Relaxed structures: BiSbTe3

One point defect at a time was put into BiSbTe3: Sb vacancy; Te vacancy (next to 3 Sb); Sb-on-Te antisite (next to 3 Bi). The perfect cell has 35 atoms. Its lattice was held, and the atoms relaxed.

A neutral Sb vacancy in BiSbTe3 (R3m), 35-atom cell, relaxed in PBE+D3(BJ) (VASP):
{"group": "R3", "cell": {"a": 11.456, "c": 30.042}, "sites": [["Bi", "3a", 0, 0, 0.7429], ["Bi", "9b", 0.0457, 0.8072, 0.4092], ["Bi", "9b", 0.1342, 0.4314, 0.7456], ["Sb", "9b", 0.048, 0.8048, 0.2107], ["Sb", "9b", 0.1436, 0.4222, 0.5436], ["Te", "3a", 0, 0, 0.1443], ["Te", "3a", 0, 0, 0.3505], ["Te", "3a", 0, 0, 0.9306], ["Te", "9b", 0.0433, 0.8075, 0.017], ["Te", "9b", 0.0458, 0.8113, 0.5974], ["Te", "9b", 0.0463, 0.8088, 0.8111], ["Te", "9b", 0.1393, 0.4282, 0.9319], ["Te", "9b", 0.1435, 0.4293, 0.3509], ["Te", "9b", 0.1476, 0.4337, 0.1456]]}

A neutral Sb-on-Te antisite (next to 3 Bi) in BiSbTe3 (R3m), 35-atom cell, relaxed in PBE+D3(BJ) (VASP):
{"group": "R3", "cell": {"a": 11.456, "c": 30.042}, "sites": [["Bi", "3a", 0, 0, 0.3159], ["Bi", "9b", 0.0471, 0.8151, 0.9779], ["Bi", "9b", 0.1425, 0.4288, 0.3161], ["Sb", "3a", 0, 0, 0.1148], ["Sb", "3a", 0, 0, 0.9178], ["Sb", "9b", 0.0501, 0.81, 0.7813], ["Sb", "9b", 0.1428, 0.4302, 0.1133], ["Te", "3a", 0, 0, 0.5034], ["Te", "3a", 0, 0, 0.7172], ["Te", "9b", 0.0467, 0.8105, 0.5899], ["Te", "9b", 0.0472, 0.8093, 0.1699], ["Te", "9b", 0.0486, 0.8099, 0.3845], ["Te", "9b", 0.1418, 0.4296, 0.9232], ["Te", "9b", 0.1433, 0.4293, 0.7168], ["Te", "9b", 0.1445, 0.4285, 0.504]]}
